Relaxed structures: In3Ga2SbAs4

In In3Ga2SbAs4, a fraction x of the Ga atoms was replaced by Al. Every composition used one cell of 10 atoms with 2 of these sites, and the atoms and the lattice relaxed.

In3AlGaSbAs4 (Cm), relaxed in PBEsol (VASP):
{"group": "Cm", "cell": {"a": 14.102, "b": 4.241, "c": 10.398, "beta": 119.65}, "sites": [["Al", "2a", 0.0997, 0.5, 0.1401], ["As", "2a", 0.0101, 0, 0.0052], ["As", "2a", 0.0945, 0.5, 0.3731], ["As", "2a", 0.2942, 0.5, 0.2086], ["As", "2a", 0.4079, 0, 0.6178], ["Ga", "2a", 0.4928, 0.5, 0.7569], ["In", "2a", 0.1979, 0, 0.5292], ["In", "2a", 0.3103, 0.5, 0.9671], ["In", "2a", 0.402, 0, 0.3594], ["Sb", "2a", 0.1906, 0, 0.7925]]}

In3Al2SbAs4 (Cm), relaxed in r2SCAN (VASP):
{"group": "Cm", "cell": {"a": 14.145, "b": 4.25, "c": 10.421, "beta": 119.64}, "sites": [["Al", "2a", 0.0999, 0.5, 0.1407], ["Al", "2a", 0.4915, 0.5, 0.7561], ["As", "2a", 0.0109, 0, 0.0054], ["As", "2a", 0.0947, 0.5, 0.3729], ["As", "2a", 0.2938, 0.5, 0.2081], ["As", "2a", 0.4082, 0, 0.6184], ["In", "2a", 0.198, 0, 0.5297], ["In", "2a", 0.3108, 0.5, 0.9669], ["In", "2a", 0.4018, 0, 0.359], ["Sb", "2a", 0.1905, 0, 0.7928]]}

In3Al2SbAs4 (Cm), relaxed in PBEsol (VASP):
{"group": "Cm", "cell": {"a": 14.103, "b": 4.246, "c": 10.395, "beta": 119.63}, "sites": [["Al", "2a", 0.0998, 0.5, 0.1406], ["Al", "2a", 0.4912, 0.5, 0.7557], ["As", "2a", 0.0105, 0, 0.0056], ["As", "2a", 0.0949, 0.5, 0.3738], ["As", "2a", 0.2943, 0.5, 0.2084], ["As", "2a", 0.4081, 0, 0.6177], ["In", "2a", 0.198, 0, 0.5297], ["In", "2a", 0.3105, 0.5, 0.9668], ["In", "2a", 0.4019, 0, 0.3589], ["Sb", "2a", 0.1907, 0, 0.7929]]}
